Relaxed structures: Mg4IrCu

One point defect at a time was put into Mg4IrCu: Cu-on-Mg antisite (13-fold site); Mg-on-Cu antisite; C interstitial. The perfect cell has 24 atoms. Its lattice was held, and the atoms relaxed.

Mg4IrCu (P4/mmm), relaxed in optPBE-vdW (VASP):
{"group": "P4/mmm", "cell": {"a": 3.245, "c": 9.904}, "sites": [["Cu", "1d", 0.5, 0.5, 0.5], ["Ir", "1a", 0, 0, 0], ["Mg", "2g", 0, 0, 0.3476], ["Mg", "2h", 0.5, 0.5, 0.1429]]}

Mg4IrCu (P4/mmm), relaxed in r2SCAN+SOC (our DFT code):
{"group": "P4/mmm", "cell": {"a": 3.204, "c": 9.932}, "sites": [["Cu", "1d", 0.5, 0.5, 0.5], ["Ir", "1a", 0, 0, 0], ["Mg", "2g", 0, 0, 0.3494], ["Mg", "2h", 0.5, 0.5, 0.142]]}

A neutral Cu-on-Mg antisite (13-fold site) in Mg4IrCu (P4/mmm), 24-atom cell, relaxed in r2SCAN (our DFT code):
{"group": "I4mm", "cell": {"a": 6.415, "c": 19.799}, "sites": [["Cu", "2a", 0, 0, 0.3283], ["Cu", "2a", 0, 0, 0.5023], ["Cu", "2a", 0, 0, 0.991], ["Cu", "4b", 0, 0.5, 0.4955], ["Ir", "8c", 0.2446, 0.2446, 0.2554], ["Mg", "2a", 0, 0, 0.1835], ["Mg", "2a", 0, 0, 0.6826], ["Mg", "2a", 0, 0, 0.8227], ["Mg", "4b", 0, 0.5, 0.1819], ["Mg", "4b", 0, 0.5, 0.3231], ["Mg", "8c", 0.2393, 0.2393, 0.4189], ["Mg", "8c", 0.2475, 0.2475, 0.0729]]}

A neutral Cu-on-Mg antisite (13-fold site) in Mg4IrCu (P4/mmm), 24-atom cell, relaxed in PBEsol (our DFT code):
{"group": "I4mm", "cell": {"a": 6.396, "c": 19.769}, "sites": [["Cu", "2a", 0, 0, 0.3284], ["Cu", "2a", 0, 0, 0.5021], ["Cu", "2a", 0, 0, 0.9906], ["Cu", "4b", 0, 0.5, 0.4951], ["Ir", "8c", 0.2438, 0.2438, 0.256], ["Mg", "2a", 0, 0, 0.1828], ["Mg", "2a", 0, 0, 0.6829], ["Mg", "2a", 0, 0, 0.8231], ["Mg", "4b", 0, 0.5, 0.1819], ["Mg", "4b", 0, 0.5, 0.3237], ["Mg", "8c", 0.239, 0.239, 0.4187], ["Mg", "8c", 0.2475, 0.2475, 0.0725]]}

A neutral Cu-on-Mg antisite (13-fold site) in Mg4IrCu (P4/mmm), 24-atom cell, relaxed in optPBE-vdW (VASP):
{"group": "I4mm", "cell": {"a": 6.49, "c": 19.809}, "sites": [["Cu", "2a", 0, 0, 0.3295], ["Cu", "2a", 0, 0, 0.5038], ["Cu", "2a", 0, 0, 0.9899], ["Cu", "4b", 0, 0.5, 0.4954], ["Ir", "8c", 0.2462, 0.2462, 0.2549], ["Mg", "2a", 0, 0, 0.184], ["Mg", "2a", 0, 0, 0.6816], ["Mg", "2a", 0, 0, 0.8234], ["Mg", "4b", 0, 0.5, 0.1811], ["Mg", "4b", 0, 0.5, 0.3231], ["Mg", "8c", 0.2388, 0.2388, 0.4184], ["Mg", "8c", 0.2465, 0.2465, 0.0738]]}

A neutral Cu-on-Mg antisite (13-fold site) in Mg4IrCu (P4/mmm), 24-atom cell, relaxed in r2SCAN+SOC (our DFT code):
{"group": "I4mm", "cell": {"a": 6.407, "c": 19.864}, "sites": [["Cu", "2a", 0, 0, 0.3281], ["Cu", "2a", 0, 0, 0.5023], ["Cu", "2a", 0, 0, 0.9912], ["Cu", "4b", 0, 0.5, 0.4954], ["Ir", "8c", 0.2444, 0.2444, 0.2555], ["Mg", "2a", 0, 0, 0.1831], ["Mg", "2a", 0, 0, 0.6827], ["Mg", "2a", 0, 0, 0.8227], ["Mg", "4b", 0, 0.5, 0.1819], ["Mg", "4b", 0, 0.5, 0.3232], ["Mg", "8c", 0.2394, 0.2394, 0.419], ["Mg", "8c", 0.2476, 0.2476, 0.0727]]}

A neutral Mg-on-Cu antisite in Mg4IrCu (P4/mmm), 24-atom cell, relaxed in r2SCAN (our DFT code):
{"group": "I4/mmm", "cell": {"a": 6.415, "c": 19.799}, "sites": [["Cu", "2a", 0, 0, 0], ["Cu", "4c", 0, 0.5, 0], ["Ir", "8f", 0.25, 0.25, 0.25], ["Mg", "2b", 0, 0, 0.5], ["Mg", "4e", 0, 0, 0.1822], ["Mg", "4e", 0, 0, 0.3227], ["Mg", "8g", 0, 0.5, 0.1795], ["Mg", "16m", 0.2389, 0.2389, 0.0791]]}

A neutral Mg-on-Cu antisite in Mg4IrCu (P4/mmm), 24-atom cell, relaxed in PBEsol (our DFT code):
{"group": "I4/mmm", "cell": {"a": 6.396, "c": 19.769}, "sites": [["Cu", "2a", 0, 0, 0], ["Cu", "4c", 0, 0.5, 0], ["Ir", "8f", 0.25, 0.25, 0.25], ["Mg", "2b", 0, 0, 0.5], ["Mg", "4e", 0, 0, 0.1818], ["Mg", "4e", 0, 0, 0.323], ["Mg", "8g", 0, 0.5, 0.1792], ["Mg", "16m", 0.2388, 0.2388, 0.0789]]}

A neutral Mg-on-Cu antisite in Mg4IrCu (P4/mmm), 24-atom cell, relaxed in optPBE-vdW (VASP):
{"group": "I4/mmm", "cell": {"a": 6.49, "c": 19.809}, "sites": [["Cu", "2a", 0, 0, 0], ["Cu", "4c", 0, 0.5, 0], ["Ir", "8f", 0.25, 0.25, 0.25], ["Mg", "2b", 0, 0, 0.5], ["Mg", "4e", 0, 0, 0.1817], ["Mg", "4e", 0, 0, 0.3234], ["Mg", "8g", 0, 0.5, 0.1791], ["Mg", "16m", 0.2391, 0.2391, 0.0794]]}

A neutral Mg-on-Cu antisite in Mg4IrCu (P4/mmm), 24-atom cell, relaxed in r2SCAN+SOC (our DFT code):
{"group": "I4/mmm", "cell": {"a": 6.407, "c": 19.864}, "sites": [["Cu", "2a", 0, 0, 0], ["Cu", "4c", 0, 0.5, 0], ["Ir", "8f", 0.25, 0.25, 0.25], ["Mg", "2b", 0, 0, 0.5], ["Mg", "4e", 0, 0, 0.1822], ["Mg", "4e", 0, 0, 0.3226], ["Mg", "8g", 0, 0.5, 0.1796], ["Mg", "16m", 0.2389, 0.2389, 0.0789]]}

A neutral C interstitial in Mg4IrCu (P4/mmm), 24-atom cell, relaxed in r2SCAN (our DFT code):
{"group": "Immm", "cell": {"a": 6.415, "b": 6.415, "c": 19.799}, "sites": [["C", "2b", 0, 0.5, 0.5], ["Cu", "8m", 0.2496, 0.5, 0.2505], ["Ir", "4g", 0, 0.2578, 0], ["Ir", "4h", 0, 0.219, 0.5], ["Mg", "8l", 0, 0.2487, 0.3243], ["Mg", "8l", 0, 0.25, 0.1779], ["Mg", "8m", 0.2336, 0, 0.0745], ["Mg", "8m", 0.2372, 0.5, 0.0766]]}

A neutral C interstitial in Mg4IrCu (P4/mmm), 24-atom cell, relaxed in PBEsol (our DFT code):
{"group": "Immm", "cell": {"a": 6.396, "b": 6.396, "c": 19.769}, "sites": [["C", "2b", 0, 0.5, 0.5], ["Cu", "8m", 0.2499, 0, 0.25], ["Ir", "4g", 0, 0.2589, 0], ["Ir", "4h", 0, 0.2173, 0.5], ["Mg", "8l", 0, 0.2492, 0.1781], ["Mg", "8l", 0, 0.2501, 0.3243], ["Mg", "8m", 0.2336, 0, 0.0744], ["Mg", "8m", 0.2372, 0.5, 0.0773]]}

A neutral C interstitial in Mg4IrCu (P4/mmm), 24-atom cell, relaxed in optPBE-vdW (VASP):
{"group": "Immm", "cell": {"a": 6.49, "b": 6.49, "c": 19.809}, "sites": [["C", "2b", 0, 0.5, 0.5], ["Cu", "8m", 0.2497, 0, 0.2498], ["Ir", "4g", 0, 0.2575, 0], ["Ir", "4h", 0, 0.2167, 0.5], ["Mg", "8l", 0, 0.2497, 0.325], ["Mg", "8l", 0, 0.2497, 0.1774], ["Mg", "8m", 0.2336, 0, 0.0746], ["Mg", "8m", 0.237, 0.5, 0.0769]]}

A neutral C interstitial in Mg4IrCu (P4/mmm), 24-atom cell, relaxed in r2SCAN+SOC (our DFT code):
{"group": "Immm", "cell": {"a": 6.407, "b": 6.407, "c": 19.864}, "sites": [["C", "2b", 0, 0.5, 0.5], ["Cu", "8m", 0.2497, 0.5, 0.2504], ["Ir", "4g", 0, 0.2581, 0], ["Ir", "4h", 0, 0.2185, 0.5], ["Mg", "8l", 0, 0.249, 0.3241], ["Mg", "8l", 0, 0.2499, 0.1779], ["Mg", "8m", 0.234, 0, 0.0744], ["Mg", "8m", 0.2374, 0.5, 0.0767]]}
